Relaxed structures: Ti3VSi4

Hydrostatic pressure was applied to Ti3VSi4. The atoms and the lattice relaxed at each pressure.

Ti3VSi4 (Pm), relaxed in PBEsol (VASP):
{"group": "Pm", "cell": {"a": 4.917, "b": 3.614, "c": 6.34, "beta": 90.68}, "sites": [["Si", "1a", 0.1472, 0, 0.5515], ["Si", "1a", 0.3504, 0, 0.0373], ["Si", "1b", 0.6473, 0.5, 0.9532], ["Si", "1b", 0.8563, 0.5, 0.4585], ["Ti", "1a", 0.6322, 0, 0.6759], ["Ti", "1a", 0.8691, 0, 0.1758], ["Ti", "1b", 0.37, 0.5, 0.3241], ["V", "1b", 0.1274, 0.5, 0.8238]]}

Ti3VSi4 (Pm), relaxed in PBE (SIESTA):
{"group": "Pm", "cell": {"a": 4.974, "b": 3.642, "c": 6.441, "beta": 90.65}, "sites": [["Si", "1a", 0.1467, 0, 0.5515], ["Si", "1a", 0.351, 0, 0.0379], ["Si", "1b", 0.647, 0.5, 0.953], ["Si", "1b", 0.8567, 0.5, 0.4581], ["Ti", "1a", 0.6311, 0, 0.6758], ["Ti", "1a", 0.87, 0, 0.1756], ["Ti", "1b", 0.371, 0.5, 0.3243], ["V", "1b", 0.1266, 0.5, 0.824]]}

Ti3VSi4 (Pm), at 5 GPa, relaxed in PBEsol (VASP):
{"group": "Pm", "cell": {"a": 4.875, "b": 3.584, "c": 6.263, "beta": 90.69}, "sites": [["Si", "1a", 0.1473, 0, 0.5515], ["Si", "1a", 0.3505, 0, 0.0375], ["Si", "1b", 0.6473, 0.5, 0.9532], ["Si", "1b", 0.8561, 0.5, 0.4583], ["Ti", "1a", 0.6322, 0, 0.6755], ["Ti", "1a", 0.8692, 0, 0.1753], ["Ti", "1b", 0.3698, 0.5, 0.3245], ["V", "1b", 0.1275, 0.5, 0.8243]]}

Ti3VSi4 (Pm), at 5 GPa, relaxed in PBE (SIESTA):
{"group": "Pm", "cell": {"a": 4.928, "b": 3.609, "c": 6.358, "beta": 90.65}, "sites": [["Si", "1a", 0.1469, 0, 0.5515], ["Si", "1a", 0.351, 0, 0.038], ["Si", "1b", 0.647, 0.5, 0.953], ["Si", "1b", 0.8563, 0.5, 0.4579], ["Ti", "1a", 0.6313, 0, 0.6755], ["Ti", "1a", 0.8701, 0, 0.1752], ["Ti", "1b", 0.3708, 0.5, 0.3246], ["V", "1b", 0.1267, 0.5, 0.8244]]}

Ti3VSi4 (Pm), at 10 GPa, relaxed in PBEsol (VASP):
{"group": "Pm", "cell": {"a": 4.838, "b": 3.558, "c": 6.194, "beta": 90.69}, "sites": [["Si", "1a", 0.1473, 0, 0.5516], ["Si", "1a", 0.3506, 0, 0.0378], ["Si", "1b", 0.6473, 0.5, 0.9531], ["Si", "1b", 0.8559, 0.5, 0.458], ["Ti", "1a", 0.6322, 0, 0.6751], ["Ti", "1a", 0.8694, 0, 0.1749], ["Ti", "1b", 0.3696, 0.5, 0.3248], ["V", "1b", 0.1276, 0.5, 0.8247]]}

Ti3VSi4 (Pm), at 10 GPa, relaxed in PBE (SIESTA):
{"group": "Pm", "cell": {"a": 4.887, "b": 3.581, "c": 6.282, "beta": 90.66}, "sites": [["Si", "1a", 0.1471, 0, 0.5515], ["Si", "1a", 0.351, 0, 0.0383], ["Si", "1b", 0.6469, 0.5, 0.953], ["Si", "1b", 0.8561, 0.5, 0.4576], ["Ti", "1a", 0.6314, 0, 0.675], ["Ti", "1a", 0.8702, 0, 0.1748], ["Ti", "1b", 0.3705, 0.5, 0.3249], ["V", "1b", 0.1268, 0.5, 0.8249]]}

Ti3VSi4 (Pm), at 15 GPa, relaxed in PBEsol (VASP):
{"group": "Pm", "cell": {"a": 4.804, "b": 3.534, "c": 6.131, "beta": 90.69}, "sites": [["Si", "1a", 0.1474, 0, 0.5516], ["Si", "1a", 0.3507, 0, 0.0381], ["Si", "1b", 0.6473, 0.5, 0.953], ["Si", "1b", 0.8558, 0.5, 0.4577], ["Ti", "1a", 0.6323, 0, 0.6747], ["Ti", "1a", 0.8695, 0, 0.1745], ["Ti", "1b", 0.3695, 0.5, 0.3252], ["V", "1b", 0.1277, 0.5, 0.8251]]}

Ti3VSi4 (Pm), at 15 GPa, relaxed in PBE (SIESTA):
{"group": "Pm", "cell": {"a": 4.851, "b": 3.555, "c": 6.217, "beta": 90.65}, "sites": [["Si", "1a", 0.1472, 0, 0.5515], ["Si", "1a", 0.351, 0, 0.0385], ["Si", "1b", 0.6472, 0.5, 0.9529], ["Si", "1b", 0.8559, 0.5, 0.4575], ["Ti", "1a", 0.6313, 0, 0.6748], ["Ti", "1a", 0.8702, 0, 0.1745], ["Ti", "1b", 0.3703, 0.5, 0.3251], ["V", "1b", 0.127, 0.5, 0.8252]]}

Ti3VSi4 (Pm), at 20 GPa, relaxed in PBEsol (VASP):
{"group": "Pm", "cell": {"a": 4.774, "b": 3.513, "c": 6.074, "beta": 90.69}, "sites": [["Si", "1a", 0.1474, 0, 0.5517], ["Si", "1a", 0.3508, 0, 0.0384], ["Si", "1b", 0.6473, 0.5, 0.9529], ["Si", "1b", 0.8557, 0.5, 0.4574], ["Ti", "1a", 0.6323, 0, 0.6744], ["Ti", "1a", 0.8696, 0, 0.1742], ["Ti", "1b", 0.3693, 0.5, 0.3255], ["V", "1b", 0.1278, 0.5, 0.8255]]}

Ti3VSi4 (Pm), at 20 GPa, relaxed in PBE (SIESTA):
{"group": "Pm", "cell": {"a": 4.819, "b": 3.532, "c": 6.156, "beta": 90.66}, "sites": [["Si", "1a", 0.1472, 0, 0.5516], ["Si", "1a", 0.351, 0, 0.0388], ["Si", "1b", 0.6471, 0.5, 0.9528], ["Si", "1b", 0.8557, 0.5, 0.4572], ["Ti", "1a", 0.6315, 0, 0.6745], ["Ti", "1a", 0.8703, 0, 0.1741], ["Ti", "1b", 0.3702, 0.5, 0.3254], ["V", "1b", 0.127, 0.5, 0.8255]]}
